Crystal record: Zr6N6TeS2 (P-31m)

This crystal was built from Zr2N2Te (P-3m1) by replacing 66.7% of the Te by S in an ordered pattern.

Our DFT code relaxed the cell in r2SCAN, with our DFT code's soft PAW datasets, plane waves to 500 eV, Gaussian smearing of 0.1 eV. A copy was also relaxed with the hybrid HSE06 (our DFT code) and PBEsol (our DFT code).

Computing times, on virtual CPUs of a shared AMD EPYC server
Method | k-points | One run
r2SCAN (our DFT code) | 6×6×5 | 65 s on 1 CPU
r2SCAN (VASP) | 6×6×5 | not given
PBEsol (our DFT code) | 6×6×5 | 30 s on 1 CPU
mBEEF (VASP) | 6×6×5 | not given
r2SCAN+SOC (our DFT code) | 6×6×5 | 73 s on 2 CPUs
HSE06 (our DFT code) | 6×6×5 | 40 s on 8 CPUs
HISS (our DFT code) | 6×6×5 | 45 s on 8 CPUs
One run is the wall time to compute the 15-atom cell from scratch, at fixed geometry with those k-points, plus any analysis of its bands, orbitals and charges, which differs between methods.

Spin-orbit coupling is left out of the properties listed below, though the crystal holds Te. The formation energy's elemental references include the S8 molecule.

The crystal is trigonal (P-31m). Its primitive cell in extended XYZ format, in Å:
15
Lattice="0 6.3247 0 -5.4774 -3.1624 0 0 0 6.6669" pbc="T T T"
N 0 2.108 4.203
N -3.651 2.108 4.203
N -1.826 -1.054 4.203
N -3.651 -2.108 2.464
N -1.826 1.054 2.464
N 0 4.216 2.464
Zr 0 2.14 2.032
Zr -3.624 2.092 2.032
Zr -1.854 -1.07 2.032
Zr -3.624 -2.092 4.635
Zr -1.854 1.07 4.635
Zr 0 4.184 4.635
Te 0 0 0
S -3.652 0 0
S -1.826 3.162 0

Property | r2SCAN | HSE06 | PBEsol
Band gap (eV) | 0.64 | 1.09 | 0.25
Formation energy (eV/atom) | −1.833 | −1.730 | −1.687
Volume per atom (Å³) | 15.40 | 15.20 | 15.01
Bulk modulus (GPa) | n/a | n/a | 160
Harmonic-mean electron mass (m_e) | 0.422 | 0.396 | n/a

In r2SCAN the gap is direct in this ordered cell; the valence edge is mainly N p; the conduction edge is mainly Zr d. The hybrid HISS in our DFT code disagrees on the band gap, giving 1.47 eV.

At 0 K, PBEsol finds no imaginary vibration at the zone centre. Its r2SCAN energy of mixing from Zr2N2Te and Zr2N2S in the P-3m1 structure is +42 meV/atom.